Computed properties of Cu2InAlTe4 (I-42m)

The starting structure is a calculated one from the Alexandria database (agm004872921).

How was it computed?
Our DFT code relaxed the cell in r2SCAN, with our DFT code's soft PAW datasets, plane waves to 500 eV, Gaussian smearing of 0.02 eV. That geometry also served for the hybrid HSE06 (VASP).

Computing times, on virtual CPUs of a shared AMD EPYC server
Method | k-points | One run
r2SCAN (our DFT code) | 6×6×6 | 96 s on 1 CPU
r2SCAN+D3(BJ)-ATM (our DFT code) | 6×6×6 | 48 s on 1 CPU
TASK (GPAW) | 6×6×6 | not given
HSE06 (VASP) | 3×3×3 | not given
HISS+SOC (our DFT code) | 3×3×3 | 3.5 min on 4 CPUs
One run is the wall time to compute the 8-atom cell from scratch, at fixed geometry with those k-points, plus any analysis of its bands, orbitals and charges, which differs between methods.

Spin-orbit coupling is left out of the properties listed below, though the crystal holds Te. For the thermal conductivity, force constants were fitted to randomly displaced supercells, with k-meshes of their own, for the phonons' Boltzmann equation with three-phonon, four-phonon and isotope scattering. The crystal is perfect, ordered and at its 0 K volume, and conduction and scattering by electrons are left out. With r2SCAN or PBEsol, half of about 90 measured crystals came within a fifth and nine in ten within a factor of 2, not counting the softest and most anharmonic, for which no value is given. A random alloy can conduct several times less than an ordered one, and tens of times less if its masses differ widely. A learned potential lacks long-range dipole forces, and is typically 10 to 25% from DFT.

Where are the atoms?
data_Cu2InAlTe4
_symmetry_space_group_name_H-M 'I-42m'
_symmetry_Int_Tables_number 121
_cell_length_a 6.131
_cell_length_b 6.131
_cell_length_c 12.258
_cell_angle_alpha 90
_cell_angle_beta 90
_cell_angle_gamma 90
loop_
_atom_site_label
_atom_site_fract_x
_atom_site_fract_y
_atom_site_fract_z
Al1 0 0 0.5
Cu1 0 0.5 0.25
In1 0 0 0
Te1 0.2629 0.2629 0.1359

What does the calculation predict?
Property | r2SCAN | HSE06
Band gap (eV) | 0.63 | 1.15
Formation energy (eV/atom) | −0.393 | n/a
Volume per atom (Å³) | 28.80 | n/a
Mean lattice thermal conductivity at 300 K (W/(m K)) | 8.26 | n/a

In r2SCAN the gap is direct; the valence edge is mainly Te p and Cu d. The machine-learned potential PET-OMAD-S+D3(BJ) disagrees on the formation energy, giving −0.148 eV/atom. Local-orbital PBEsol in the program CP2K disagrees on the band gap, giving 0.15 eV.

What is known of its stability?
At 0 K, r2SCAN finds no imaginary vibration at the zone centre.